Relaxed structures: YCuO2

The amount of Ta in YCuO2 was varied, by putting it in place of one Y atom in cells of 32 and 16 atoms. In each cell the atoms and the lattice relaxed.

YCuO2 (P63/mmc), relaxed in HSE03:
{"group": "P6_3/mmc", "cell": {"a": 3.528, "c": 11.383}, "sites": [["Cu", "2c", "1/3", "2/3", 0.25], ["O", "4f", "1/3", "2/3", 0.0902], ["Y", "2a", 0, 0, 0]]}

Ta substituting for Y in YCuO2 (P63/mmc), 12.5% Ta, spin-polarized, relaxed in r2SCAN:
{"group": "P-3m1", "cell": {"a": 7.055, "c": 11.151}, "sites": [["Cu", "2d", "1/3", "2/3", 0.7534], ["Cu", "6i", 0.1615, 0.323, 0.2459], ["O", "2d", "1/3", "2/3", 0.5912], ["O", "2d", "1/3", "2/3", 0.9166], ["O", "6i", 0.1526, 0.3053, 0.0826], ["O", "6i", 0.1664, 0.3329, 0.408], ["Ta", "1a", 0, 0, 0], ["Y", "1b", 0, 0, 0.5], ["Y", "3e", 0, 0.5, 0], ["Y", "3f", 0, 0.5, 0.5]]}

Ta substituting for Y in YCuO2 (P63/mmc), 12.5% Ta, spin-polarized, relaxed in PBEsol:
{"group": "P-3m1", "cell": {"a": 7.029, "c": 11.036}, "sites": [["Cu", "2d", "1/3", "2/3", 0.7536], ["Cu", "6i", 0.1623, 0.3246, 0.2451], ["O", "2d", "1/3", "2/3", 0.5908], ["O", "2d", "1/3", "2/3", 0.9173], ["O", "6i", 0.1529, 0.3057, 0.0811], ["O", "6i", 0.1665, 0.3329, 0.4083], ["Ta", "1a", 0, 0, 0], ["Y", "1b", 0, 0, 0.5], ["Y", "3e", 0, 0.5, 0], ["Y", "3f", 0, 0.5, 0.5]]}

Ta substituting for Y in YCuO2 (P63/mmc), 25% Ta, spin-polarized, relaxed in r2SCAN:
16
Lattice="3.5259 0 0 -1.763 3.0536 0 0 0 21.9182" pbc="T T T"
Ta 0 0 0
O 0 2.036 0.569
Cu 0 2.036 2.436
O 0 2.036 4.26
Y 0 0 5.288
O 1.763 1.018 6.315
Cu 1.763 1.018 8.123
O 1.763 1.018 9.931
Y 0 0 10.959
O 0 2.036 11.987
Cu 0 2.036 13.795
O 0 2.036 15.603
Y 0 0 16.631
O 1.763 1.018 17.659
Cu 1.763 1.018 19.482
O 1.763 1.018 21.35

Ta substituting for Y in YCuO2 (P63/mmc), 25% Ta, spin-polarized, relaxed in PBEsol:
16
Lattice="3.5086 0 0 -1.7543 3.0385 0 0 0 21.7531" pbc="T T T"
Ta 0 0 0
O 0 2.026 0.576
Cu 0 2.026 2.412
O 0 2.026 4.228
Y 0 0 5.243
O 1.754 1.013 6.26
Cu 1.754 1.013 8.06
O 1.754 1.013 9.86
Y 0 0 10.877
O 0 2.026 11.893
Cu 0 2.026 13.693
O 0 2.026 15.494
Y 0 0 16.51
O 1.754 1.013 17.526
Cu 1.754 1.013 19.341
O 1.754 1.013 21.177
